Orthorhombic Lu9V10Ge10 from first principles

The starting structure is that of Er9Fe10Ge10 (Immm), with Fe replaced by V, and Er replaced by Lu.

Method
VASP relaxed the atoms and the lattice in PBE, with PBE PAW potentials (V_pv, Ge_d, Lu_3), a 520 eV cutoff, Gaussian smearing of 0.1 eV and 5×5×5 k-points along the computed cell's own vectors. The spins are collinear and spin–orbit coupling is left out, so no moment has an orbital part. An atom's moment is the part within a sphere round it, so the atoms' moments needn't add up to the cell's.

Computing times, on virtual CPUs of a shared Intel Xeon server
Method | k-points | Work | Runs | Total CPU time
PBE (VASP) | 5×5×5 | 1 cell of 29 atoms, relaxed | 5 | 27 h
A total includes any relaxation, mostly from another method's geometry, and further runs for band edges, spin states, other properties or references, whose cells and meshes can differ.

A machine-learned potential finds that the relaxed structure, once disturbed, distorts and gains about 11 meV per atom or more. The PBE formation energy is against the pure elements, each relaxed by the same method, and has no fitted corrections. In a test on known compounds, such values lay typically 0.05 eV per atom from measured enthalpies, and over 0.18 in one case of ten. It doesn't show whether the crystal is stable against other compounds.

Results
Property | Method and value
Net spin moment of the 29-atom cell | PBE gives 0.00 μB
Formation energy | PBE gives −0.472 eV/atom
Volume | PBE gives 18.26 Å³ per atom

In PBE the state given has no atom with a moment of 0.1 μB or more, and no gap or one of under 0.1 eV. Its spins started with sizes of 2.5 μB on V. The crystal was first relaxed from a start with parallel spins, and two other patterns of signs were then tried at that geometry. Both ended with much the same moments as the first. An order that wasn't tried may lie lower. The relaxation kept the symmetry of the atoms and their starting spins. Any distortions of under 0.02 Å were then averaged out.

Structure
The crystal is orthorhombic, Immm (No. 71), with a = 5.623 Å, b = 13.469 Å, c = 13.984 Å. These and the sites are of the conventional cell, and the computed one has 29 atoms.

Element | Site | Position | Spin moment in PBE (μB)
V | 16o | 0.2394, 0.1417, 0.3516 | 0.00
V | 4i | 0, 0, 0.4051 | 0.00
Ge | 4e | 0.2518, 0, 0 | 0.00
Ge | 8l | 0, 0.2081, 0.2029 | 0.00
Ge | 4j | 0, 1/2, 0.2131 | 0.00
Ge | 4h | 0, 0.1888, 1/2 | 0.00
Lu | 8l | 0, 0.3574, 0.3630 | 0.00
Lu | 4i | 0, 0, 0.1892 | 0.00
Lu | 4g | 0, 0.2049, 0 | 0.00
Lu | 2d | 0, 1/2, 0 | 0.00